Relaxed structures: Y2C2IBr

A uniaxial stress strained a sheet of Y2C2IBr in its plane, at right angles to a shortest lattice vector. Positive strain is tensile. The atoms and the rest of the lattice relaxed, so that the only stress is the imposed one.

A sheet of Y2C2IBr, -3% uniaxial strain in its plane, at right angles to a shortest lattice vector, relaxed in PBE (GPAW):
6
Lattice="3.4785 -1.9258 0 0 3.8516 0 0 0 19.8037" pbc="T T F"
I 1.504 0 6.439
Y 2.616 1.926 8.577
C 0.553 1.926 9.653
C 2.936 0 10.409
Y 0.873 0 11.484
Br 1.953 1.926 13.358

A sheet of Y2C2IBr, -1.5% uniaxial strain in its plane, at right angles to a shortest lattice vector, relaxed in PBE (GPAW):
6
Lattice="3.5323 -1.9242 0 0 3.8483 0 0 0 19.8037" pbc="T T F"
I 1.497 0 6.47
Y 2.634 1.924 8.6
C 0.565 1.924 9.669
C 2.98 0 10.393
Y 0.912 0 11.461
Br 2.01 1.924 13.329

A sheet of Y2C2IBr, +1.5% uniaxial strain in its plane, at right angles to a shortest lattice vector, relaxed in PBE (GPAW):
6
Lattice="3.6399 -1.9203 0 0 3.8406 0 0 0 19.8037" pbc="T T F"
I 1.481 0 6.522
Y 2.669 1.92 8.638
C 0.586 1.92 9.699
C 3.071 0 10.361
Y 0.988 0 11.422
Br 2.124 1.92 13.279

A sheet of Y2C2IBr, +3% uniaxial strain in its plane, at right angles to a shortest lattice vector, relaxed in PBE (GPAW):
6
Lattice="3.6937 -1.9178 0 0 3.8356 0 0 0 19.8037" pbc="T T F"
I 1.47 0 6.544
Y 2.687 1.918 8.654
C 0.595 1.918 9.713
C 3.117 0 10.346
Y 1.028 0 11.406
Br 2.184 1.918 13.257

A sheet of Y2C2IBr, +3% uniaxial strain in its plane, at right angles to a shortest lattice vector, other dimensions held, relaxed in PBE (GPAW):
6
Lattice="3.6937 -1.9231 0 0 3.8462 0 0 0 19.8037" pbc="T T F"
I 1.472 0 6.548
Y 2.687 1.923 8.655
C 0.596 1.923 9.714
C 3.117 0 10.345
Y 1.027 0 11.404
Br 2.182 1.923 13.254
